Relaxed structures: RuCoNiSi6

Biaxial strain was applied to RuCoNiSi6 in the (0001) plane. Positive strain is tensile. The atoms and the rest of the lattice relaxed, so that the only stress is the imposed one.

RuCoNiSi6 (P3m1), unstable to distortion according to a learned potential, relaxed in PBEsol (VASP):
{"group": "P3m1", "cell": {"a": 3.812, "c": 9.565}, "sites": [["Co", "1a", 0, 0, 0.6757], ["Ni", "1b", "1/3", "2/3", 0.9919], ["Ru", "1c", "2/3", "1/3", 0.3313], ["Si", "1a", 0, 0, 0.4384], ["Si", "1a", 0, 0, 0.9117], ["Si", "1b", "1/3", "2/3", 0.2363], ["Si", "1b", "1/3", "2/3", 0.7463], ["Si", "1c", "2/3", "1/3", 0.0761], ["Si", "1c", "2/3", "1/3", 0.5923]]}

RuCoNiSi6 (P3m1), +1% biaxial strain in the (0001) plane, relaxed in PBEsol (VASP):
{"group": "P3m1", "cell": {"a": 3.85, "c": 9.498}, "sites": [["Co", "1a", 0, 0, 0.6756], ["Ni", "1b", "1/3", "2/3", 0.9919], ["Ru", "1c", "2/3", "1/3", 0.3312], ["Si", "1a", 0, 0, 0.4364], ["Si", "1a", 0, 0, 0.9132], ["Si", "1b", "1/3", "2/3", 0.2389], ["Si", "1b", "1/3", "2/3", 0.7447], ["Si", "1c", "2/3", "1/3", 0.0752], ["Si", "1c", "2/3", "1/3", 0.593]]}

RuCoNiSi6 (P3m1), +2% biaxial strain in the (0001) plane, relaxed in PBEsol (VASP):
{"group": "P3m1", "cell": {"a": 3.888, "c": 9.425}, "sites": [["Co", "1a", 0, 0, 0.6755], ["Ni", "1b", "1/3", "2/3", 0.992], ["Ru", "1c", "2/3", "1/3", 0.3311], ["Si", "1a", 0, 0, 0.4338], ["Si", "1a", 0, 0, 0.915], ["Si", "1b", "1/3", "2/3", 0.2422], ["Si", "1b", "1/3", "2/3", 0.7426], ["Si", "1c", "2/3", "1/3", 0.074], ["Si", "1c", "2/3", "1/3", 0.5938]]}

RuCoNiSi6 (P3m1), +3% biaxial strain in the (0001) plane, relaxed in PBEsol (VASP):
{"group": "P3m1", "cell": {"a": 3.926, "c": 9.342}, "sites": [["Co", "1a", 0, 0, 0.6756], ["Ni", "1b", "1/3", "2/3", 0.9921], ["Ru", "1c", "2/3", "1/3", 0.3306], ["Si", "1a", 0, 0, 0.4304], ["Si", "1a", 0, 0, 0.9171], ["Si", "1b", "1/3", "2/3", 0.2469], ["Si", "1b", "1/3", "2/3", 0.74], ["Si", "1c", "2/3", "1/3", 0.0724], ["Si", "1c", "2/3", "1/3", 0.5949]]}

RuCoNiSi6 (P3m1), +3% biaxial strain in the (0001) plane, other dimensions held, relaxed in PBEsol (VASP):
{"group": "P3m1", "cell": {"a": 3.926, "c": 9.565}, "sites": [["Co", "1a", 0, 0, 0.6754], ["Ni", "1b", "1/3", "2/3", 0.9921], ["Ru", "1c", "2/3", "1/3", 0.3308], ["Si", "1a", 0, 0, 0.4344], ["Si", "1a", 0, 0, 0.9143], ["Si", "1b", "1/3", "2/3", 0.2424], ["Si", "1b", "1/3", "2/3", 0.7429], ["Si", "1c", "2/3", "1/3", 0.0748], ["Si", "1c", "2/3", "1/3", 0.5929]]}
